Relaxed structures: Sr6CSeCl6

One point defect at a time was put into Sr6CSeCl6: Cl vacancy (site 1 of 3); C-on-Cl antisite (site 1 of 3). The perfect cell has 28 atoms. Its lattice was held, and the atoms relaxed.

A neutral Cl vacancy (site 1 of 3) in Sr6CSeCl6 (P4/mmm), 28-atom cell, spin-polarized, relaxed in r2SCAN (VASP):
27
Lattice="-5.9385 5.9385 0 -5.9385 -5.9385 0 5.9385 0 11.9142" pbc="T T T"
Sr -5.938 2.969 0.001
Sr -5.938 -2.969 0.07
Cl -8.908 0 2.9
Cl -2.969 0 2.9
Cl -5.938 2.969 2.904
Sr -5.938 -0.024 3.36
Sr 0 0.024 3.36
Sr -8.908 0 5.947
C -5.938 -0.006 5.949
Sr -2.969 0 5.947
C 0 0.006 5.949
Cl -2.965 -2.969 6.006
Sr -5.938 2.969 5.95
Cl -2.974 2.969 6.006
Sr 0 2.969 5.958
Sr -5.938 0.005 8.54
Sr 0 -0.005 8.54
Cl 0 -2.969 9.033
Cl -2.969 0 8.994
Cl 2.969 0 8.994
Cl 0 2.969 9.006
Cl -2.972 -2.969 11.896
Se -5.938 0 11.901
Sr -2.969 0 11.903
Se 0 0 11.901
Sr 2.969 0 11.903
Cl -2.966 2.969 11.896

A neutral Cl vacancy (site 1 of 3) in Sr6CSeCl6 (P4/mmm), 28-atom cell, spin-polarized, relaxed in PBEsol (GPAW):
27
Lattice="-5.8668 5.8668 0 -5.8668 -5.8668 0 5.8668 0 11.7663" pbc="T T T"
Sr -5.867 2.933 0
Sr -5.867 -2.933 0.056
Cl -8.8 0 2.875
Cl -2.933 0 2.875
Cl -5.867 2.933 2.872
Sr -5.867 -0.022 3.305
Sr 0 0.022 3.305
Sr -5.867 -2.933 5.875
Cl -2.932 -2.933 5.905
Sr -8.8 0 5.878
C -5.867 -0.003 5.878
Sr -2.933 0 5.878
C 0 0.003 5.878
Sr -5.867 2.933 5.877
Cl -2.935 2.933 5.905
Sr -5.867 0.002 8.456
Sr 0 -0.002 8.456
Cl 0 -2.933 8.915
Cl -2.933 0 8.882
Cl 2.933 0 8.882
Cl 0 2.933 8.885
Cl -2.935 -2.933 11.754
Se -5.867 0.001 11.755
Sr -2.933 0 11.762
Se 0 -0.001 11.755
Sr 2.933 0 11.762
Cl -2.932 2.933 11.754

A neutral C-on-Cl antisite (site 1 of 3) in Sr6CSeCl6 (P4/mmm), 28-atom cell, spin-polarized, relaxed in r2SCAN (VASP):
28
Lattice="-5.9385 5.9385 0 -5.9385 -5.9385 0 5.9385 0 11.9142" pbc="T T T"
Cl -2.965 -2.969 0.009
Cl -2.973 2.969 0.009
Sr -5.938 -2.969 0.542
Cl -8.908 0 2.88
Cl -2.969 0 2.88
Cl -5.938 2.969 2.891
C -5.938 -2.969 3.077
Sr -5.938 -0.116 3.333
Sr 0 0.116 3.333
Sr -5.938 -2.969 5.781
Sr -8.908 0 5.918
Sr -2.969 0 5.918
Sr -5.938 2.969 5.925
Cl -2.969 -2.969 6.005
C 0 -0.054 5.95
C -5.938 0.054 5.95
Cl -2.97 2.969 6.005
Sr -5.938 0.026 8.523
Sr 0 -0.026 8.523
Cl 0 -2.969 9.017
Cl -2.969 0 8.951
Cl 2.969 0 8.951
Cl 0 2.969 8.966
Se -5.938 0.005 11.865
Sr -2.969 0 11.868
Se 0 -0.005 11.865
Sr 2.969 0 11.868
Sr 0 2.969 11.909

A neutral C-on-Cl antisite (site 1 of 3) in Sr6CSeCl6 (P4/mmm), 28-atom cell, spin-polarized, relaxed in PBEsol (GPAW):
28
Lattice="-5.8668 5.8668 0 -5.8668 -5.8668 0 5.8668 0 11.7663" pbc="T T T"
Sr -5.867 2.933 0.019
Sr -5.867 -2.933 0.406
Cl -8.8 0 2.853
Cl -2.933 0 2.853
Cl -5.867 2.933 2.867
C -5.867 -2.933 3.021
Sr -5.867 -0.23 3.272
Sr 0 0.23 3.272
Sr -5.867 -2.933 5.732
Sr -8.8 0 5.849
Sr -2.933 0 5.849
Sr -5.867 2.933 5.826
C 0 -0.067 5.882
C -5.867 0.067 5.882
Cl -2.931 -2.933 5.986
Cl -2.936 2.933 5.986
Sr -5.867 0.031 8.448
Sr 0 -0.031 8.448
Cl -2.933 0 8.841
Cl 2.933 0 8.841
Cl 0 -2.933 8.918
Cl 0 2.933 8.868
Cl -2.944 -2.933 11.741
Se -5.867 -0.001 11.7
Sr -2.933 0 11.73
Se 0 0.001 11.7
Sr 2.933 0 11.73
Cl -2.922 2.933 11.741
